Relaxed structures: YScNb2O8

One point defect at a time was put into YScNb2O8: Y-on-Nb antisite (6-fold site); Nb vacancy (4-fold site); Nb interstitial. The perfect cell has 24 atoms. Its lattice was held, and the atoms relaxed.

A neutral Y-on-Nb antisite (6-fold site) in YScNb2O8 (P2), 24-atom cell, spin-polarized, relaxed in PBEsol (VASP):
24
Lattice="4.4814 0 5.1823 -5.0066 5.397 -0.0545 -5.0066 -5.397 -0.0545" pbc="T T T"
Sc -5.007 -3.924 -0.054
Sc -5.007 1.536 -0.054
Nb -7.507 -1.61 -0.045
O -3.857 -2.389 1.037
O -6.599 -0.342 1.005
O -1.857 -0.281 1.161
O -6.34 2.486 1.171
O -3.75 2.979 1.236
O 0.788 0.224 1.343
O -1.423 2.296 1.374
O -4.105 0.488 1.512
Y -2.766 -4.078 2.537
Y -5.229 -1.33 2.531
Y -0.303 -1.33 2.542
Nb -2.766 1.423 2.537
O -1.426 0.488 3.562
O -6.32 0.224 3.73
O -4.109 2.296 3.7
O -1.782 2.979 3.837
O -3.675 -0.281 3.913
O 0.809 2.486 3.902
O -1.675 -2.389 4.037
O 1.067 -0.342 4.069
Nb 1.975 -1.61 5.118

A neutral Nb interstitial in YScNb2O8 (P2), 24-atom cell, spin-polarized, relaxed in PBEsol (VASP):
25
Lattice="4.4814 0 5.1823 -5.0066 5.397 -0.0545 -5.0066 -5.397 -0.0545" pbc="T T T"
Sc -5.007 -4.098 -0.054
Nb -7.554 -1.679 -0.081
Sc -5.007 1.102 -0.054
O -1.363 -0.374 0.692
O -6.331 -0.458 0.893
O -6.419 2.306 1.126
O -3.847 -2.402 1.162
O -1.488 2.254 1.236
O -3.861 3.098 1.35
O -3.885 0.431 1.565
O 0.932 0.537 1.7
Nb -2.766 -3.683 2.537
Y -0.515 -1.258 2.511
Nb -2.766 1.6 2.537
Nb -2.766 4.578 2.537
Y -5.017 -1.258 2.562
O -6.464 0.537 3.373
O -1.646 0.431 3.508
O -1.671 3.098 3.724
O -4.044 2.254 3.837
O -1.685 -2.402 3.912
O 0.887 2.306 3.948
O 0.8 -0.458 4.181
O -4.169 -0.374 4.381
Nb 2.022 -1.679 5.154
